LaRu2Cd2B (P4/mmm)

The starting structure is that of LaRu2Al2B (P4/mmm), with Al replaced by Cd.

Structure relaxed by PBEsol in a DFT program. Relaxed separately: the machine-learned potential PET-MAD-S 1.6 and r2SCAN.

Computing times, on virtual CPUs of a shared Intel Xeon (Granite Rapids) server
Method | k-points | One run
PBEsol | 9×9×7 | 49 s on 1 CPU
r2SCAN | 9×9×7 | 2.8 min on 1 CPU
PET-MAD-S 1.6 | n/a | under 1 s on 1 CPU
One run is the wall time to compute the 6-atom cell from scratch, at fixed geometry with those k-points, plus any analysis of its bands, orbitals and charges, which differs between methods.

The density of states is a broadened average over interpolated bands, and can be 20% or more from the value at the Fermi level itself.

The crystal is tetragonal (P4/mmm). Its primitive cell in POSCAR format:
LaRu2Cd2B
1.0
-4.2546 0 0
0 -4.2546 0
0 0 5.9375
B Ru Cd La
1 2 2 1
Direct
0 0 0
0.5 0 0
0 0.5 0
0.5 0.5 0.7256
0.5 0.5 0.2744
0 0 0.5

Property | Method and value
Formation energy (eV/atom) | PBEsol gives −0.135, PET-MAD-S 1.6 gives −0.197, r2SCAN gives −0.191
Volume per atom (Å³) | PBEsol gives 17.91, PET-MAD-S 1.6 gives 18.19, r2SCAN gives 18.37
Bulk modulus (GPa) | PBEsol gives 136, PET-MAD-S 1.6 gives 128
Density of states at E_F (states/eV per atom) | PBEsol gives 0.65, r2SCAN gives 0.62
Shear modulus (GPa) | PBEsol gives 64, PET-MAD-S 1.6 gives 55
Debye temperature from elasticity (K) | PBEsol gives 339, PET-MAD-S 1.6 gives 318
Highest phonon at Γ (cm⁻¹) | PBEsol gives 452, PET-MAD-S 1.6 gives 419

It has no band gap in PBEsol, and the states at the Fermi level are mainly Ru d.

At 0 K, PBEsol finds no imaginary vibration at the zone centre, though PET-MAD-S 1.6 finds it unstable, with imaginary vibration in a supercell of 48 atoms (down to 53i cm⁻¹).